Relaxed structures: Co

In pure Co, one Co atom in 27 was replaced by Hf or W. All runs used one cell of 27 atoms, in which the atoms and the lattice relaxed.

Co (Fm-3m), spin-polarized, relaxed in r2SCAN+rVV10:
{"group": "Fm-3m", "cell": {"a": 3.5}, "sites": [["Co", "4a", 0, 0, 0]]}

Hf substituting for Co in Co (Fm-3m), 1 in 27, spin-polarized, relaxed in r2SCAN:
{"group": "Fm-3m", "cell": {"a": 10.649}, "sites": [["Co", "24e", 0, 0, 0.3316], ["Co", "32f", 0.1675, 0.1675, 0.3325], ["Co", "48h", 0, 0.1715, 0.1715], ["Hf", "4a", 0, 0, 0]]}

Hf substituting for Co in Co (Fm-3m), 1 in 27, spin-polarized, relaxed in PBEsol:
{"group": "Fm-3m", "cell": {"a": 10.501}, "sites": [["Co", "24e", 0, 0, 0.3314], ["Co", "32f", 0.1671, 0.1671, 0.3329], ["Co", "48h", 0, 0.172, 0.172], ["Hf", "4a", 0, 0, 0]]}

Hf substituting for Co in Co (Fm-3m), 1 in 27, spin-polarized, relaxed in r2SCAN+rVV10:
{"group": "Fm-3m", "cell": {"a": 10.611}, "sites": [["Co", "24e", 0, 0, 0.3316], ["Co", "32f", 0.1675, 0.1675, 0.3325], ["Co", "48h", 0, 0.1716, 0.1716], ["Hf", "4a", 0, 0, 0]]}

W substituting for Co in Co (Fm-3m), 1 in 27, spin-polarized, relaxed in r2SCAN:
{"group": "Fm-3m", "cell": {"a": 10.593}, "sites": [["Co", "24e", 0, 0, 0.333], ["Co", "32f", 0.1671, 0.1671, 0.3329], ["Co", "48h", 0, 0.1688, 0.1688], ["W", "4a", 0, 0, 0]]}

W substituting for Co in Co (Fm-3m), 1 in 27, spin-polarized, relaxed in PBEsol:
{"group": "Fm-3m", "cell": {"a": 10.445}, "sites": [["Co", "24e", 0, 0, 0.3328], ["Co", "32f", 0.1668, 0.1668, 0.3332], ["Co", "48h", 0, 0.1689, 0.1689], ["W", "4a", 0, 0, 0]]}

W substituting for Co in Co (Fm-3m), 1 in 27, spin-polarized, relaxed in r2SCAN+rVV10:
{"group": "Fm-3m", "cell": {"a": 10.557}, "sites": [["Co", "24e", 0, 0, 0.3329], ["Co", "32f", 0.1671, 0.1671, 0.3329], ["Co", "48h", 0, 0.1689, 0.1689], ["W", "4a", 0, 0, 0]]}
